Relaxed structures: Ag3AsSe4

In Ag3AsSe4, every As atom was replaced by P or Bi. Each began in the structure of Ag3AsSe4, and the atoms and the lattice relaxed within its symmetry.

Ag3AsSe4 (P-43m), relaxed in PBEsol (VASP):
{"group": "P-43m", "cell": {"a": 5.871}, "sites": [["Ag", "3c", 0, 0.5, 0.5], ["As", "1a", 0, 0, 0], ["Se", "4e", 0.2395, 0.2395, 0.2395]]}

Ag3AsSe4 (P-43m), relaxed in LDA (GPAW):
{"group": "P-43m", "cell": {"a": 5.803}, "sites": [["Ag", "3c", 0, 0.5, 0.5], ["As", "1a", 0, 0, 0], ["Se", "4e", 0.2418, 0.2418, 0.2418]]}

Ag3AsSe4 (P-43m), relaxed in SG4 (VASP):
{"group": "P-43m", "cell": {"a": 5.868}, "sites": [["Ag", "3c", 0, 0.5, 0.5], ["As", "1a", 0, 0, 0], ["Se", "4e", 0.2384, 0.2384, 0.2384]]}

Ag3AsSe4 (P-43m), relaxed in rSCAN (VASP):
{"group": "P-43m", "cell": {"a": 5.933}, "sites": [["Ag", "3c", 0, 0.5, 0.5], ["As", "1a", 0, 0, 0], ["Se", "4e", 0.2334, 0.2334, 0.2334]]}

Ag3AsSe4 (P-43m), relaxed in HSE06 (VASP):
{"group": "P-43m", "cell": {"a": 5.964}, "sites": [["Ag", "3c", 0, 0.5, 0.5], ["As", "1a", 0, 0, 0], ["Se", "4e", 0.2278, 0.2278, 0.2278]]}

Ag3PSe4 (P-43m), relaxed in SG4 (VASP):
{"group": "P-43m", "cell": {"a": 5.794}, "sites": [["Ag", "3c", 0, 0.5, 0.5], ["P", "1a", 0, 0, 0], ["Se", "4e", 0.2247, 0.2247, 0.2247]]}

Ag3PSe4 (P-43m), relaxed in rSCAN (VASP):
{"group": "P-43m", "cell": {"a": 5.862}, "sites": [["Ag", "3c", 0, 0.5, 0.5], ["P", "1a", 0, 0, 0], ["Se", "4e", 0.2209, 0.2209, 0.2209]]}

Ag3PSe4 (P-43m), relaxed in HSE06 (VASP):
{"group": "P-43m", "cell": {"a": 5.894}, "sites": [["Ag", "3c", 0, 0.5, 0.5], ["P", "1a", 0, 0, 0], ["Se", "4e", 0.218, 0.218, 0.218]]}

Ag3BiSe4 (P-43m), relaxed in PBEsol (VASP):
{"group": "P-43m", "cell": {"a": 6.025}, "sites": [["Ag", "3c", 0, 0.5, 0.5], ["Bi", "1a", 0, 0, 0], ["Se", "4e", 0.2617, 0.2617, 0.2617]]}

Ag3BiSe4 (P-43m), relaxed in LDA (GPAW):
{"group": "P-43m", "cell": {"a": 5.951}, "sites": [["Ag", "3c", 0, 0.5, 0.5], ["Bi", "1a", 0, 0, 0], ["Se", "4e", 0.2628, 0.2628, 0.2628]]}

Ag3BiSe4 (P-43m), relaxed in SG4 (VASP):
{"group": "P-43m", "cell": {"a": 6.023}, "sites": [["Ag", "3c", 0, 0.5, 0.5], ["Bi", "1a", 0, 0, 0], ["Se", "4e", 0.2613, 0.2613, 0.2613]]}

Ag3BiSe4 (P-43m), relaxed in rSCAN (VASP):
{"group": "P-43m", "cell": {"a": 6.089}, "sites": [["Ag", "3c", 0, 0.5, 0.5], ["Bi", "1a", 0, 0, 0], ["Se", "4e", 0.258, 0.258, 0.258]]}

Ag3BiSe4 (P-43m), relaxed in HSE06 (VASP):
{"group": "P-43m", "cell": {"a": 6.111}, "sites": [["Ag", "3c", 0, 0.5, 0.5], ["Bi", "1a", 0, 0, 0], ["Se", "4e", 0.251, 0.251, 0.251]]}
